Relaxed structures: SnWO5

In SnWO5, every Sn atom was replaced by Si, Nb or Hf. Each began in the structure of SnWO5, and the atoms and the lattice relaxed within its symmetry.

HfWO5 (Pmn21), unstable to distortion according to a learned potential, relaxed in PBEsol (VASP):
{"group": "Pmn2_1", "cell": {"a": 3.834, "b": 3.903, "c": 13.211}, "sites": [["Hf", "2a", 0, 0.9951, 0.1478], ["O", "2a", 0, 0.0201, 0.3289], ["O", "2a", 0, 0.4756, 0.8496], ["O", "2a", 0, 0.4953, 0.1291], ["O", "2a", 0, 0.9852, 0.988], ["O", "2a", 0, 0.997, 0.7027], ["W", "2a", 0, 0.932, 0.8538]]}
